Relaxed structures: PtPdGeSi

The amount of Ga in PtPdGeSi was varied, by putting it in place of one Ge atom (site 2 of 2) in cells of 32 and 16 atoms. In each cell the atoms and the lattice relaxed.

PtPdGeSi (Pm), relaxed in r2SCAN (VASP):
{"group": "Pm", "cell": {"a": 5.672, "b": 3.599, "c": 6.134, "beta": 90.13}, "sites": [["Ge", "1a", 0.8132, 0, 0.4177], ["Ge", "1b", 0.1819, 0.5, 0.5833], ["Pd", "1a", 0.5015, 0, 0.7037], ["Pd", "1b", 0.0031, 0.5, 0.1862], ["Pt", "1a", 0.9964, 0, 0.8208], ["Pt", "1b", 0.4951, 0.5, 0.2896], ["Si", "1a", 0.3187, 0, 0.0776], ["Si", "1b", 0.6901, 0.5, 0.9211]]}

PtPdGeSi (Pm), relaxed in PBEsol (VASP):
{"group": "Pm", "cell": {"a": 5.638, "b": 3.593, "c": 6.077, "beta": 90.14}, "sites": [["Ge", "1a", 0.8151, 0, 0.4157], ["Ge", "1b", 0.1814, 0.5, 0.5853], ["Pd", "1a", 0.4989, 0, 0.7008], ["Pd", "1b", 0.0062, 0.5, 0.1843], ["Pt", "1a", 0.9932, 0, 0.8221], ["Pt", "1b", 0.498, 0.5, 0.2932], ["Si", "1a", 0.3193, 0, 0.0794], ["Si", "1b", 0.6879, 0.5, 0.9193]]}

Ga substituting for Ge (site 2 of 2) in PtPdGeSi (Pm), 12.5% Ga, relaxed in r2SCAN (VASP):
32
Lattice="-5.6589 0 6.1435 5.6822 0 6.1654 -5.6706 7.1548 -0.011" pbc="T T T"
Si -1.745 1.789 0.491
Pt -5.708 7.151 1.085
Pd -2.83 3.583 1.821
Ge -4.632 5.384 2.56
Ge -1.032 0.02 3.56
Ge -1.032 3.558 3.56
Pt -2.858 1.789 4.373
Pt -2.855 5.359 4.368
Pd -5.641 1.789 4.994
Pd 0.03 1.789 5.025
Pd -5.648 5.366 4.988
Pd 0.023 5.367 4.999
Si -3.857 0.002 5.688
Si 1.812 0.004 5.675
Si -3.857 3.575 5.688
Si 1.812 3.574 5.675
Si -1.747 1.789 6.64
Si -7.423 5.373 6.616
Si -1.752 5.36 6.627
Pt -5.696 3.582 7.239
Pt -0.006 3.589 7.262
Pt -5.677 7.143 7.251
Pd -2.809 0.006 7.974
Pd -2.809 3.571 7.974
Pd -2.818 7.149 7.975
Ga -4.612 1.789 8.717
Ge 1.053 1.789 8.722
Ge -4.62 5.348 8.714
Ge -1.044 0.001 9.729
Ge -1.044 3.576 9.729
Pt -2.823 1.789 10.534
Pt -2.843 5.373 10.522

Ga substituting for Ge (site 2 of 2) in PtPdGeSi (Pm), 12.5% Ga, relaxed in PBEsol (VASP):
32
Lattice="-5.6262 0 6.0907 5.6485 0 6.1117 -5.6373 7.1378 -0.0105" pbc="T T T"
Si -1.751 1.784 0.495
Pt -5.692 7.135 1.069
Pd -2.828 3.575 1.822
Ge -4.608 5.371 2.528
Ge -1.017 0.021 3.541
Ge -1.017 3.548 3.541
Pt -2.827 1.784 4.314
Pt -2.822 5.345 4.308
Pd -5.592 1.784 4.962
Pd 0.046 1.784 4.993
Pd -5.597 5.353 4.957
Pd 0.04 5.354 4.968
Si -3.832 0.002 5.629
Si 1.805 0.003 5.616
Si -3.832 3.567 5.629
Si 1.805 3.566 5.616
Si -1.747 1.784 6.593
Si -1.753 5.348 6.579
Si -7.391 5.358 6.569
Pt -5.681 3.571 7.17
Pt -0.022 3.58 7.192
Pt -5.66 7.126 7.182
Pd -2.806 0.003 7.922
Pd -2.806 3.566 7.922
Pd -2.817 7.132 7.924
Ga -4.589 1.784 8.631
Ge 1.042 1.784 8.637
Ge -4.597 5.335 8.63
Ge -1.027 0 9.656
Ge -1.027 3.569 9.656
Pt -2.793 1.784 10.421
Pt -2.811 5.362 10.409

Ga substituting for Ge (site 2 of 2) in PtPdGeSi (Pm), 25% Ga, relaxed in r2SCAN (VASP):
16
Lattice="-5.6536 3.5732 -0.0151 5.6536 3.5732 0.0151 -0.0161 3.5732 -6.1578" pbc="T T T"
Si -1.755 5.36 -5.669
Si -1.793 8.933 -5.682
Pt -0.049 3.56 -5.057
Pt -0.049 7.159 -5.057
Pd -2.835 7.147 -4.334
Pd 2.818 7.146 -4.319
Ge -4.626 5.36 -3.604
Ga 1.028 5.36 -3.58
Ge -1.045 3.585 -2.599
Ge -1.045 7.135 -2.599
Pt -2.87 5.36 -1.789
Pt 2.825 5.36 -1.765
Pd 0.014 1.787 -1.147
Pd 0.011 5.36 -1.146
Si -3.859 3.56 -0.481
Si 1.795 3.586 -0.466

Ga substituting for Ge (site 2 of 2) in PtPdGeSi (Pm), 25% Ga, relaxed in PBEsol (VASP):
16
Lattice="-5.6236 3.5619 -0.0132 5.6236 3.5619 0.0132 -0.0141 3.5619 -6.1076" pbc="T T T"
Si -1.757 5.343 -5.615
Si -1.791 8.905 -5.625
Pt -0.062 3.551 -5.023
Pt -0.062 7.135 -5.023
Pd -2.831 7.122 -4.282
Pd 2.793 7.126 -4.269
Ge -4.606 5.343 -3.581
Ga 1.021 5.343 -3.56
Ge -1.029 3.576 -2.566
Ge -1.029 7.11 -2.566
Pt -2.84 5.343 -1.794
Pt 2.824 5.343 -1.773
Pd 0.029 1.781 -1.128
Pd 0.028 5.343 -1.125
Si -3.835 3.549 -0.485
Si 1.788 3.575 -0.472
